Relaxed structures: PtGe2

The crystal structure of PtGe2 was changed from Pnnm to MoSi2 type or AlB2 type. The composition was held, and the atoms and the lattice relaxed within each structure's symmetry.

PtGe2 (I4/mmm), unstable to distortion according to a learned potential, relaxed in PBE (GPAW):
{"group": "I4/mmm", "cell": {"a": 3.626, "c": 8.006}, "sites": [["Ge", "4e", 0, 0, 0.3383], ["Pt", "2a", 0, 0, 0]]}

PtGe2 (P6/mmm), unstable to distortion according to a learned potential, relaxed in PBE (GPAW):
{"group": "P6/mmm", "cell": {"a": 4.621, "c": 2.824}, "sites": [["Ge", "2d", "1/3", "2/3", 0.5], ["Pt", "1a", 0, 0, 0]]}
